Trigonal PtPd2Ag3 from first principles

The starting structure is a calculated one from the Alexandria database (agm003421829).

Structure relaxed by r2SCAN in our DFT code. Relaxed separately: PBEsol (our DFT code), the machine-learned potential PET-OMat-S and the hybrid HSE06 (our DFT code).

Computing times, on virtual CPUs of a shared AMD EPYC server
Method | k-points | One run
r2SCAN (our DFT code) | 6×6×5 | 60 s on 1 CPU
r2SCAN (VASP) | 6×6×5 | not given
PBEsol (our DFT code) | 6×6×5 | 37 s on 1 CPU
r2SCAN+SOC (our DFT code) | 6×6×5 | 58 s on 4 CPUs
HSE06 (our DFT code) | 6×6×5 | 56 s on 8 CPUs
PET-OMat-S | n/a | under 1 s on 1 CPU
One run is the wall time to compute the 12-atom cell from scratch, at fixed geometry with those k-points, plus any analysis of its bands, orbitals and charges, which differs between methods.

HSE06 tends to make a metal's bands too wide and its moments too large, so a GGA is often nearer to measurement. The density of states is a broadened average over interpolated bands, and can be 20% or more from the value at the Fermi level itself.

The crystal is trigonal (P-3m1). Its primitive cell in POSCAR format:
PtPd2Ag3
1.0
5.6609 0 0
-2.8304 4.9025 0
0 0 6.9321
Pd Ag Pt
4 6 2
Direct
0 0 0
0.5 0 0
0 0.5 0
0.5 0.5 0
0.1678 0.8322 0.6666
0.8322 0.1678 0.3334
0.1678 0.3356 0.6666
0.8322 0.6644 0.3334
0.6644 0.8322 0.6666
0.3356 0.1678 0.3334
0.3333 0.6667 0.3192
0.6667 0.3333 0.6808

Property | r2SCAN | PBEsol | PET-OMat-S | HSE06
Formation energy (eV/atom) | −0.041 | −0.012 | −0.031 | −0.059
Bulk modulus (GPa) | n/a | 168 | 132 | 137
Density of states within 0.4 eV of E_F (states/eV per atom) | 0.57 | 0.64 | n/a | 0.40
Shear modulus (GPa) | n/a | 50 | 40 | 43

With 8×8×6 k-points in place of 6×6×5, r2SCAN gives a density of states within 0.4 eV of E_F of 0.63 states/eV per atom.

At 0 K, PBEsol finds no imaginary vibration at the zone centre.